Relaxed structures: Pd2Al3

In Pd2Al3, one Al atom in 27 (6-fold site) was replaced by Rh, Hf or Ta. All runs used one cell of 45 atoms, in which the atoms and the lattice relaxed.

Rh substituting for Al (6-fold site) in Pd2Al3 (P-3m1), 1 in 27, relaxed in r2SCAN:
{"group": "R-3m", "cell": {"a": 12.683, "c": 15.459}, "sites": [["Al", "6c", 0, 0, 0.3352], ["Al", "18f", 0, 0.3352, 0], ["Al", "18h", 0.1046, 0.2091, 0.1145], ["Al", "18h", 0.1101, 0.555, 0.1186], ["Al", "18h", 0.1111, 0.5555, 0.4508], ["Pd", "18h", 0.1019, 0.5509, 0.6133], ["Pd", "18h", 0.1107, 0.2214, 0.2799], ["Pd", "18h", 0.1109, 0.2217, 0.6135], ["Rh", "3a", 0, 0, 0]]}

Rh substituting for Al (6-fold site) in Pd2Al3 (P-3m1), 1 in 27, relaxed in PBEsol:
{"group": "R-3m", "cell": {"a": 12.651, "c": 15.416}, "sites": [["Al", "6c", 0, 0, 0.3356], ["Al", "18f", 0, 0.3352, 0], ["Al", "18h", 0.1038, 0.2077, 0.1144], ["Al", "18h", 0.1097, 0.5549, 0.1188], ["Al", "18h", 0.111, 0.5555, 0.4509], ["Pd", "18h", 0.1017, 0.5508, 0.6139], ["Pd", "18h", 0.1107, 0.2214, 0.2802], ["Pd", "18h", 0.1109, 0.2218, 0.6139], ["Rh", "3a", 0, 0, 0]]}

Hf substituting for Al (6-fold site) in Pd2Al3 (P-3m1), 1 in 27, relaxed in r2SCAN:
{"group": "R-3m", "cell": {"a": 12.734, "c": 15.488}, "sites": [["Al", "6c", 0, 0, 0.3331], ["Al", "18f", 0, 0.3345, 0], ["Al", "18h", 0.1058, 0.5529, 0.785], ["Al", "18h", 0.1087, 0.2175, 0.7854], ["Al", "18h", 0.1105, 0.221, 0.4514], ["Hf", "3a", 0, 0, 0], ["Pd", "18h", 0.1049, 0.5524, 0.6132], ["Pd", "18h", 0.1102, 0.2205, 0.6147], ["Pd", "18h", 0.1108, 0.5554, 0.9476]]}

Hf substituting for Al (6-fold site) in Pd2Al3 (P-3m1), 1 in 27, relaxed in PBEsol:
{"group": "R-3m", "cell": {"a": 12.698, "c": 15.449}, "sites": [["Al", "6c", 0, 0, 0.3331], ["Al", "18f", 0, 0.3346, 0], ["Al", "18h", 0.1063, 0.5531, 0.785], ["Al", "18h", 0.1088, 0.2176, 0.7856], ["Al", "18h", 0.1105, 0.2211, 0.4516], ["Hf", "3a", 0, 0, 0], ["Pd", "18h", 0.1048, 0.5524, 0.6136], ["Pd", "18h", 0.1102, 0.2205, 0.6151], ["Pd", "18h", 0.1108, 0.5554, 0.948]]}

Ta substituting for Al (6-fold site) in Pd2Al3 (P-3m1), 1 in 27, relaxed in r2SCAN:
{"group": "R-3m", "cell": {"a": 12.714, "c": 15.474}, "sites": [["Al", "6c", 0, 0, 0.3328], ["Al", "18f", 0, 0.3341, 0], ["Al", "18h", 0.1087, 0.5543, 0.7851], ["Al", "18h", 0.1099, 0.2198, 0.7846], ["Al", "18h", 0.1108, 0.2216, 0.4515], ["Pd", "18h", 0.1084, 0.5542, 0.6131], ["Pd", "18h", 0.1109, 0.2218, 0.6145], ["Pd", "18h", 0.1111, 0.2221, 0.2812], ["Ta", "3a", 0, 0, 0]]}

Ta substituting for Al (6-fold site) in Pd2Al3 (P-3m1), 1 in 27, relaxed in PBEsol:
{"group": "R-3m", "cell": {"a": 12.678, "c": 15.435}, "sites": [["Al", "6c", 0, 0, 0.333], ["Al", "18f", 0, 0.3343, 0], ["Al", "18h", 0.1091, 0.5546, 0.7852], ["Al", "18h", 0.11, 0.2199, 0.7848], ["Al", "18h", 0.1108, 0.2216, 0.4516], ["Pd", "18h", 0.1081, 0.5541, 0.6136], ["Pd", "18h", 0.1108, 0.2217, 0.6149], ["Pd", "18h", 0.111, 0.2221, 0.2815], ["Ta", "3a", 0, 0, 0]]}
